Computed properties of Ga6P5N (Cm)

This crystal was built from GaP (R-3m) by replacing 16.7% of the P by N in an ordered pattern.

Structure relaxed by PBEsol in our DFT code. Also run on that structure: the hybrid HSE06@PBE (GPAW). Relaxed separately: the machine-learned potential MACE-MPA-0 and r2SCAN (our DFT code).

Computing times, on virtual CPUs of a shared Intel Xeon (Granite Rapids) server
Method | k-points | One run
PBEsol (our DFT code) | 4×4×4 | 2.1 min on 1 CPU
r2SCAN (our DFT code) | 4×4×4 | 64 s on 1 CPU
HSE06@PBE (GPAW) | 3×3×2 | not given
MACE-MPA-0 | n/a | under 1 s on 1 CPU
One run is the wall time to compute the 12-atom cell from scratch, at fixed geometry with those k-points, plus any analysis of its bands, orbitals and charges, which differs between methods.

The formation energy's elemental references include orthorhombic P.

Property | Method and value
Band gap (eV) | PBEsol gives 0.04, HSE06@PBE gives 0.76, r2SCAN gives 0.36
Formation energy (eV/atom) | PBEsol gives −0.224, MACE-MPA-0 gives −0.210
Volume per atom (Å³) | PBEsol gives 18.49, MACE-MPA-0 gives 18.87, r2SCAN gives 18.65
Bulk modulus (GPa) | PBEsol gives 85, MACE-MPA-0 gives 56
Shear modulus (GPa) | PBEsol gives 53, MACE-MPA-0 gives 28

The PBEsol gap is so narrow that the bands may be crossed or inverted.

At 0 K, PBEsol finds no imaginary vibration at the zone centre. Its PBEsol energy of mixing from GaP and GaN in the R-3m structure is +20 meV/atom.

The crystal is monoclinic, Cm (No. 8), with a = 6.424 Å, b = 11.180 Å, c = 6.521 Å, β = 108.7°. Its sites are N 2a (0.055, 0, 0.168); P 4b (0.056, 0.3307, 0.171), 4b (0.442, 0.1693, 0.818), 2a (0.958, 0, 0.877); Ga 4b (0.448, 0.3556, 0.299), 2a (0.396, 0, 0.296), 4b (0.063, 0.1565, 0.694), 2a (0.573, 0, 0.694).